Relaxed structures: CdGePAs

The P and As atoms of CdGePAs were arranged in different patterns on the sites that they share. All patterns used one cell of 16 atoms with 8 of these sites, and the atoms and the lattice relaxed.

CdGePAs (C2), relaxed in HSE06 (VASP):
{"group": "C2", "cell": {"a": 8.297, "b": 11.079, "c": 5.829, "beta": 134.62}, "sites": [["As", "4c", 0.2499, 0.7408, 0.9733], ["Cd", "2a", 0, 0.8736, 0], ["Cd", "2b", 0, 0.1082, 0.5], ["Ge", "2a", 0, 0.3693, 0], ["Ge", "2b", 0, 0.6123, 0.5], ["P", "4c", 0.2126, 0.4908, 0.4625]]}

CdGePAs (C2), relaxed in PBEsol (GPAW):
{"group": "C2", "cell": {"a": 8.231, "b": 11.097, "c": 5.779, "beta": 134.57}, "sites": [["As", "4c", 0.2499, 0.2408, 0.0195], ["Cd", "2a", 0, 0.8753, 0], ["Cd", "2b", 0, 0.1062, 0.5], ["Ge", "2a", 0, 0.3685, 0], ["Ge", "2b", 0, 0.6132, 0.5], ["P", "4c", 0.2172, 0.4908, 0.4673]]}

CdGePAs (P1), relaxed in PBEsol (GPAW):
16
Lattice="-0.0144 -4.1375 -5.548 -0.0132 4.1061 -5.5244 8.2433 -0.0016 0.0258" pbc="T T T"
P 4.055 -0.935 -9.67
Ge 2.152 -1.03 -8.293
Cd 6.163 -0.973 -8.275
As 2.236 -3.039 -6.932
P 2.017 0.867 -6.892
P 6.385 1.144 -6.89
Ge 0.073 0.986 -5.552
Cd 4.199 1.096 -5.552
Ge 4.194 -3.138 -5.501
Cd 0.084 -3.025 -5.493
As 4.298 -1.128 -4.135
P 8.201 -0.908 -4.123
As 0.164 2.983 -4.134
Cd 2.069 -1.124 -2.761
Ge 6.305 -1.052 -2.745
As 6.185 0.941 -1.356

CdGePAs (P1), relaxed in r2SCAN (VASP):
16
Lattice="-0.0157 -4.1718 -5.5363 -0.0145 4.1377 -5.511 8.3092 -0.0017 0.0275" pbc="T T T"
P 4.064 -0.924 -9.644
Ge 2.165 -1.034 -8.273
Cd 6.215 -0.986 -8.255
As 2.269 -3.039 -6.912
P 2.008 0.858 -6.878
P 6.456 1.171 -6.873
Ge 4.225 -3.168 -5.486
Cd 0.077 -3.056 -5.486
Ge 0.071 0.992 -5.541
Cd 4.228 1.099 -5.535
As 4.356 -1.162 -4.123
P 8.249 -0.899 -4.116
As 0.184 2.985 -4.126
Cd 2.09 -1.121 -2.755
Ge 6.362 -1.063 -2.738
As 6.211 0.925 -1.353

CdGePAs (Pc), relaxed in PBEsol (GPAW):
{"group": "Pc", "cell": {"a": 6.9, "b": 8.249, "c": 6.9, "beta": 106.75}, "sites": [["As", "2a", 0.5129, 0.3824, 0.7581], ["As", "2a", 0.9897, 0.361, 0.2396], ["Cd", "2a", 0.1195, 0.3647, 0.6333], ["Cd", "2a", 0.634, 0.1159, 0.6183], ["Ge", "2a", 0.1326, 0.1204, 0.1254], ["Ge", "2a", 0.6213, 0.3696, 0.126], ["P", "2a", 0.0174, 0.1047, 0.7695], ["P", "2a", 0.4882, 0.1364, 0.2352]]}

CdGePAs (Pc), relaxed in r2SCAN (VASP):
{"group": "Pc", "cell": {"a": 6.91, "b": 8.314, "c": 6.909, "beta": 106.17}, "sites": [["As", "2a", 0.515, 0.3852, 0.7605], ["As", "2a", 0.9872, 0.3582, 0.237], ["Cd", "2a", 0.1195, 0.3656, 0.6329], ["Cd", "2a", 0.634, 0.1165, 0.6187], ["Ge", "2a", 0.1327, 0.1199, 0.1255], ["Ge", "2a", 0.6211, 0.3693, 0.126], ["P", "2a", 0.0204, 0.1028, 0.772], ["P", "2a", 0.4856, 0.1388, 0.2327]]}
